Relaxed structures: TiTaAl6

In TiTaAl6, one Ta atom in 4 was replaced by V, Nb or Mo. All runs used one cell of 32 atoms, in which the atoms and the lattice relaxed.

TiTaAl6 (Cmmm), relaxed in r2SCAN (VASP):
{"group": "Cmmm", "cell": {"a": 5.409, "b": 8.551, "c": 5.409}, "sites": [["Al", "2b", 0, 0.5, 0], ["Al", "2d", 0, 0, 0.5], ["Al", "8m", 0.25, 0.25, 0.2492], ["Ta", "2c", 0, 0.5, 0.5], ["Ti", "2a", 0, 0, 0]]}

V substituting for Ta in TiTaAl6 (Cmmm), 1 in 4, relaxed in r2SCAN (VASP):
{"group": "Fmmm", "cell": {"a": 10.784, "b": 10.784, "c": 17.037}, "sites": [["Al", "8f", 0.25, 0.25, 0.25], ["Al", "8g", 0.2458, 0, 0], ["Al", "8h", 0, 0.2457, 0], ["Al", "8i", 0, 0, 0.2499], ["Al", "32p", 0.1247, 0.1243, 0.124], ["Al", "32p", 0.1256, 0.1252, 0.3755], ["Ta", "4b", 0, 0, 0.5], ["Ta", "8c", 0, 0.25, 0.25], ["Ti", "8d", 0.25, 0, 0.25], ["Ti", "8e", 0.25, 0.25, 0], ["V", "4a", 0, 0, 0]]}

V substituting for Ta in TiTaAl6 (Cmmm), 1 in 4, relaxed in PBE (VASP):
{"group": "Fmmm", "cell": {"a": 10.851, "b": 10.852, "c": 17.165}, "sites": [["Al", "8f", 0.25, 0.25, 0.25], ["Al", "8g", 0.2458, 0, 0], ["Al", "8h", 0, 0.2458, 0], ["Al", "8i", 0, 0, 0.2498], ["Al", "32p", 0.1243, 0.1248, 0.124], ["Al", "32p", 0.1252, 0.1257, 0.3755], ["Ta", "4b", 0, 0, 0.5], ["Ta", "8d", 0.25, 0, 0.25], ["Ti", "8c", 0, 0.25, 0.25], ["Ti", "8e", 0.25, 0.25, 0], ["V", "4a", 0, 0, 0]]}

Nb substituting for Ta in TiTaAl6 (Cmmm), 1 in 4, relaxed in r2SCAN (VASP):
{"group": "Fmmm", "cell": {"a": 10.816, "b": 10.818, "c": 17.118}, "sites": [["Al", "8f", 0.25, 0.25, 0.25], ["Al", "8g", 0.2497, 0, 0], ["Al", "8h", 0, 0.2497, 0], ["Al", "8i", 0, 0, 0.2498], ["Al", "32p", 0.1253, 0.125, 0.375], ["Al", "32p", 0.1256, 0.1252, 0.1251], ["Nb", "4a", 0, 0, 0], ["Ta", "4b", 0, 0, 0.5], ["Ta", "8c", 0, 0.25, 0.25], ["Ti", "8d", 0.25, 0, 0.25], ["Ti", "8e", 0.25, 0.25, 0]]}

Nb substituting for Ta in TiTaAl6 (Cmmm), 1 in 4, relaxed in PBE (VASP):
{"group": "Fmmm", "cell": {"a": 10.883, "b": 10.883, "c": 17.242}, "sites": [["Al", "8f", 0.25, 0.25, 0.25], ["Al", "8g", 0.2496, 0, 0.5], ["Al", "8h", 0, 0.2496, 0.5], ["Al", "8i", 0, 0, 0.2502], ["Al", "32p", 0.125, 0.1254, 0.125], ["Al", "32p", 0.1251, 0.1256, 0.3749], ["Nb", "4b", 0, 0, 0.5], ["Ta", "4a", 0, 0, 0], ["Ta", "8d", 0.25, 0, 0.25], ["Ti", "8c", 0, 0.25, 0.25], ["Ti", "8e", 0.25, 0.25, 0]]}

Mo substituting for Ta in TiTaAl6 (Cmmm), 1 in 4, relaxed in r2SCAN (VASP):
{"group": "Fmmm", "cell": {"a": 10.793, "b": 10.799, "c": 17.03}, "sites": [["Al", "8f", 0.25, 0.25, 0.25], ["Al", "8g", 0.2476, 0, 0], ["Al", "8h", 0, 0.2476, 0], ["Al", "8i", 0, 0, 0.2503], ["Al", "32p", 0.1252, 0.1248, 0.1245], ["Al", "32p", 0.1256, 0.1252, 0.3754], ["Mo", "4a", 0, 0, 0], ["Ta", "4b", 0, 0, 0.5], ["Ta", "8c", 0, 0.25, 0.25], ["Ti", "8d", 0.25, 0, 0.25], ["Ti", "8e", 0.25, 0.25, 0]]}

Mo substituting for Ta in TiTaAl6 (Cmmm), 1 in 4, relaxed in PBE (VASP):
{"group": "Fmmm", "cell": {"a": 10.859, "b": 10.865, "c": 17.157}, "sites": [["Al", "8f", 0.25, 0.25, 0.25], ["Al", "8g", 0.2475, 0, 0], ["Al", "8h", 0, 0.2475, 0], ["Al", "8i", 0, 0, 0.2502], ["Al", "32p", 0.1253, 0.1247, 0.1246], ["Al", "32p", 0.1257, 0.1252, 0.3754], ["Mo", "4a", 0, 0, 0], ["Ta", "4b", 0, 0, 0.5], ["Ta", "8c", 0, 0.25, 0.25], ["Ti", "8d", 0.25, 0, 0.25], ["Ti", "8e", 0.25, 0.25, 0]]}
